Relaxed structures: GaAlAsSb

In GaAlAsSb, every Al atom was replaced by B or In. Each began in the structure of GaAlAsSb, and the atoms and the lattice relaxed within its symmetry.

GaAlAsSb (P3m1), relaxed in r2SCAN+D4 (our DFT code):
{"group": "P3m1", "cell": {"a": 4.165, "c": 20.445}, "sites": [["Al", "1a", 0, 0, 0.3371], ["Al", "1b", "1/3", "2/3", 0.5154], ["Al", "1c", "2/3", "1/3", 0.6723], ["As", "1a", 0, 0, 0.7084], ["As", "1b", "1/3", "2/3", 0.8657], ["As", "1c", "2/3", "1/3", 0.5519], ["Ga", "1a", 0, 0, 0.8289], ["Ga", "1b", "1/3", "2/3", 0.9852], ["Ga", "1c", "2/3", "1/3", 0.1603], ["Sb", "1a", 0, 0, 0.2073], ["Sb", "1b", "1/3", "2/3", 0.3855], ["Sb", "1c", "2/3", "1/3", 0.0319]]}

GaAlAsSb (P3m1), relaxed in MS-PBEl (VASP):
{"group": "P3m1", "cell": {"a": 4.204, "c": 20.669}, "sites": [["Al", "1a", 0, 0, 0.3382], ["Al", "1b", "1/3", "2/3", 0.5154], ["Al", "1c", "2/3", "1/3", 0.6714], ["As", "1a", 0, 0, 0.7071], ["As", "1b", "1/3", "2/3", 0.8647], ["As", "1c", "2/3", "1/3", 0.5515], ["Ga", "1a", 0, 0, 0.8272], ["Ga", "1b", "1/3", "2/3", 0.9843], ["Ga", "1c", "2/3", "1/3", 0.1627], ["Sb", "1a", 0, 0, 0.2088], ["Sb", "1b", "1/3", "2/3", 0.3859], ["Sb", "1c", "2/3", "1/3", 0.0329]]}

GaAlAsSb (P3m1), relaxed in HISS (our DFT code):
{"group": "P3m1", "cell": {"a": 4.161, "c": 20.422}, "sites": [["Al", "1a", 0, 0, 0.337], ["Al", "1b", "1/3", "2/3", 0.515], ["Al", "1c", "2/3", "1/3", 0.6721], ["As", "1a", 0, 0, 0.7087], ["As", "1b", "1/3", "2/3", 0.8661], ["As", "1c", "2/3", "1/3", 0.5517], ["Ga", "1a", 0, 0, 0.829], ["Ga", "1b", "1/3", "2/3", 0.9857], ["Ga", "1c", "2/3", "1/3", 0.1605], ["Sb", "1a", 0, 0, 0.2071], ["Sb", "1b", "1/3", "2/3", 0.3851], ["Sb", "1c", "2/3", "1/3", 0.032]]}

GaBAsSb (P3m1), unstable to distortion according to a learned potential, relaxed in r2SCAN (our DFT code):
{"group": "P3m1", "cell": {"a": 3.868, "c": 19.196}, "sites": [["As", "1a", 0, 0, 0.6836], ["As", "1b", "1/3", "2/3", 0.8572], ["As", "1c", "2/3", "1/3", 0.5441], ["B", "1a", 0, 0, 0.3561], ["B", "1b", "1/3", "2/3", 0.5121], ["B", "1c", "2/3", "1/3", 0.6517], ["Ga", "1a", 0, 0, 0.811], ["Ga", "1b", "1/3", "2/3", 0.9829], ["Ga", "1c", "2/3", "1/3", 0.1777], ["Sb", "1a", 0, 0, 0.2372], ["Sb", "1b", "1/3", "2/3", 0.3935], ["Sb", "1c", "2/3", "1/3", 0.0429]]}

GaBAsSb (P3m1), unstable to distortion according to a learned potential, relaxed in PBEsol (our DFT code):
{"group": "P3m1", "cell": {"a": 3.825, "c": 19.232}, "sites": [["As", "1a", 0, 0, 0.6814], ["As", "1b", "1/3", "2/3", 0.8559], ["As", "1c", "2/3", "1/3", 0.5438], ["B", "1a", 0, 0, 0.3582], ["B", "1b", "1/3", "2/3", 0.5133], ["B", "1c", "2/3", "1/3", 0.6511], ["Ga", "1a", 0, 0, 0.8082], ["Ga", "1b", "1/3", "2/3", 0.9807], ["Ga", "1c", "2/3", "1/3", 0.1777], ["Sb", "1a", 0, 0, 0.2402], ["Sb", "1b", "1/3", "2/3", 0.3953], ["Sb", "1c", "2/3", "1/3", 0.0441]]}

GaBAsSb (P3m1), unstable to distortion according to a learned potential, relaxed in r2SCAN+D4 (our DFT code):
{"group": "P3m1", "cell": {"a": 3.85, "c": 19.136}, "sites": [["As", "1a", 0, 0, 0.6834], ["As", "1b", "1/3", "2/3", 0.857], ["As", "1c", "2/3", "1/3", 0.5442], ["B", "1a", 0, 0, 0.3564], ["B", "1b", "1/3", "2/3", 0.5124], ["B", "1c", "2/3", "1/3", 0.6518], ["Ga", "1a", 0, 0, 0.8106], ["Ga", "1b", "1/3", "2/3", 0.9824], ["Ga", "1c", "2/3", "1/3", 0.1775], ["Sb", "1a", 0, 0, 0.2375], ["Sb", "1b", "1/3", "2/3", 0.3938], ["Sb", "1c", "2/3", "1/3", 0.043]]}

GaBAsSb (P3m1), unstable to distortion according to a learned potential, relaxed in HISS (our DFT code):
{"group": "P3m1", "cell": {"a": 3.837, "c": 19.089}, "sites": [["As", "1a", 0, 0, 0.6835], ["As", "1b", "1/3", "2/3", 0.8575], ["As", "1c", "2/3", "1/3", 0.5437], ["B", "1a", 0, 0, 0.356], ["B", "1b", "1/3", "2/3", 0.5114], ["B", "1c", "2/3", "1/3", 0.6513], ["Ga", "1a", 0, 0, 0.811], ["Ga", "1b", "1/3", "2/3", 0.9834], ["Ga", "1c", "2/3", "1/3", 0.1781], ["Sb", "1a", 0, 0, 0.2375], ["Sb", "1b", "1/3", "2/3", 0.3931], ["Sb", "1c", "2/3", "1/3", 0.0433]]}

GaInAsSb (P3m1), relaxed in r2SCAN (our DFT code):
{"group": "P3m1", "cell": {"a": 4.328, "c": 21.259}, "sites": [["As", "1a", 0, 0, 0.7216], ["As", "1b", "1/3", "2/3", 0.8704], ["As", "1c", "2/3", "1/3", 0.5559], ["Ga", "1a", 0, 0, 0.8373], ["Ga", "1b", "1/3", "2/3", 0.986], ["Ga", "1c", "2/3", "1/3", 0.1526], ["In", "1a", 0, 0, 0.3272], ["In", "1b", "1/3", "2/3", 0.5145], ["In", "1c", "2/3", "1/3", 0.6805], ["Sb", "1a", 0, 0, 0.1947], ["Sb", "1b", "1/3", "2/3", 0.3814], ["Sb", "1c", "2/3", "1/3", 0.028]]}

GaInAsSb (P3m1), relaxed in PBEsol (our DFT code):
{"group": "P3m1", "cell": {"a": 4.312, "c": 21.178}, "sites": [["As", "1a", 0, 0, 0.7215], ["As", "1b", "1/3", "2/3", 0.87], ["As", "1c", "2/3", "1/3", 0.5559], ["Ga", "1a", 0, 0, 0.8376], ["Ga", "1b", "1/3", "2/3", 0.9859], ["Ga", "1c", "2/3", "1/3", 0.1525], ["In", "1a", 0, 0, 0.3269], ["In", "1b", "1/3", "2/3", 0.5147], ["In", "1c", "2/3", "1/3", 0.6806], ["Sb", "1a", 0, 0, 0.1947], ["Sb", "1b", "1/3", "2/3", 0.3816], ["Sb", "1c", "2/3", "1/3", 0.0279]]}

GaInAsSb (P3m1), relaxed in r2SCAN+D4 (our DFT code):
{"group": "P3m1", "cell": {"a": 4.31, "c": 21.178}, "sites": [["As", "1a", 0, 0, 0.7217], ["As", "1b", "1/3", "2/3", 0.8703], ["As", "1c", "2/3", "1/3", 0.556], ["Ga", "1a", 0, 0, 0.8375], ["Ga", "1b", "1/3", "2/3", 0.986], ["Ga", "1c", "2/3", "1/3", 0.1524], ["In", "1a", 0, 0, 0.3269], ["In", "1b", "1/3", "2/3", 0.5145], ["In", "1c", "2/3", "1/3", 0.6806], ["Sb", "1a", 0, 0, 0.1945], ["Sb", "1b", "1/3", "2/3", 0.3815], ["Sb", "1c", "2/3", "1/3", 0.0279]]}
